Crystal record: La2CoNbS6 (P4/mmm)

This crystal was built from La2CoVO6 (P4/mmm; itself made from LaVO3 by substitution) by replacing O by S, then replacing V by Nb.

Method
PBEsol: plane-wave DFT (VASP), gave the structure
MACE-MPA-0: machine-learned potential, relaxed for itself

Computing times, on virtual CPUs of a shared server
Method | k-points | One run
PBEsol (VASP) | 5×5×7 | 3.6 min on 4 CPUs
MACE-MPA-0 | n/a | under 1 s on 1 CPU
One run is the wall time to compute the 10-atom cell from scratch, at fixed geometry with those k-points, plus any analysis of its bands, orbitals and charges, which differs between methods.

A machine-learned potential finds that this structure, once disturbed, distorts and gains at least 212 meV per atom. The density of states is a broadened average over interpolated bands, and can be 20% or more from the value at the Fermi level itself. The formation energy's elemental references include the S8 molecule. The spins were started parallel, and another order may lie lower.

Structure
The crystal is tetragonal (P4/mmm). Its primitive cell in POSCAR format:
La2CoNbS6
1.0
6.4002 0 0
0 6.4002 0
0 0 4.7312
S Nb Co La
6 1 1 2
Direct
0.239 0.239 0
0.761 0.239 0
0 0 0.5
0.761 0.761 0
0.239 0.761 0
0.5 0.5 0.5
0.5 0.5 0
0 0 0
0 0.5 0.5
0.5 0 0.5

Stability
At 0 K, MACE-MPA-0 finds it unstable, with imaginary vibration at the zone centre (down to 164i cm⁻¹).

Properties
Property | Method and value
Formation energy (eV/atom) | PBEsol gives −1.270, MACE-MPA-0 gives −1.161
Spin moment per atom (μB) | PBEsol gives 0.06
Volume per atom (Å³) | PBEsol gives 19.38, MACE-MPA-0 gives 20.43
Bulk modulus (GPa) | MACE-MPA-0 gives 85
Density of states at E_F (states/eV per atom) | PBEsol gives 0.63

It has no band gap in PBEsol, and the states at the Fermi level are mainly Nb d and Co d. With 6×6×9 k-points in place of 5×5×7, PBEsol gives a spin moment per atom of 0.00 μB.